Trigonal Ni2CoIn2 from first principles

This crystal was modelled from Ni2AgIn2 (P3m1; itself made from Ni2In3 by substitution) by replacing Ag by Co.

Method
Structure relaxed by PBEsol in the program VASP. Also run on that structure: r2SCAN (VASP). Relaxed separately: the machine-learned potential PET-OMat-S.

Computing times, on virtual CPUs of a shared Intel Xeon server
Method | k-points | One run
PBEsol (VASP) | 11×11×8 | 3.7 min on 2 CPUs
r2SCAN (VASP) | 11×11×8 | 10 min on 4 CPUs
PET-OMat-S | n/a | under 1 s on 1 CPU
One run is the wall time to compute the 5-atom cell from scratch, at fixed geometry with those k-points, plus any analysis of its bands, orbitals and charges, which differs between methods.

The density of states is a broadened average over interpolated bands, and can be 20% or more from the value at the Fermi level itself. Bulk Ni2CoIn2 was computed with parallel spins. At its relaxed geometry under PBEsol, one antiparallel start ends within 15 meV per magnetic atom, so the true order is left open.

Structure
data_Ni2CoIn2
_symmetry_space_group_name_H-M 'P3m1'
_symmetry_Int_Tables_number 156
_cell_length_a 4.213
_cell_length_b 4.213
_cell_length_c 4.986
_cell_angle_alpha 90
_cell_angle_beta 90
_cell_angle_gamma 120
loop_
_atom_site_label
_atom_site_fract_x
_atom_site_fract_y
_atom_site_fract_z
Ni1 0.6667 0.3333 0.1529
Ni2 0.3333 0.6667 0.8867
Co1 0.6667 0.3333 0.6574
In1 0.3333 0.6667 0.391
In2 0 0 0.912

Stability
At 0 K, PET-OMat-S finds no imaginary vibration in a supercell of 40 atoms. In PBEsol it is unstable against its elements.

Properties
Property | PBEsol | PET-OMat-S | r2SCAN
Formation energy (eV/atom) | 0.070 | 0.088 | n/a
Spin moment per atom (μB) | 0.28 | n/a | 0.38
Volume per atom (Å³) | 15.33 | 16.03 | n/a
Bulk modulus (GPa) | n/a | 107 | n/a
Density of states at E_F (states/eV per atom) | 1.16 | n/a | 0.57

It has no band gap in PBEsol, and the states at the Fermi level are mainly Co d and Ni d.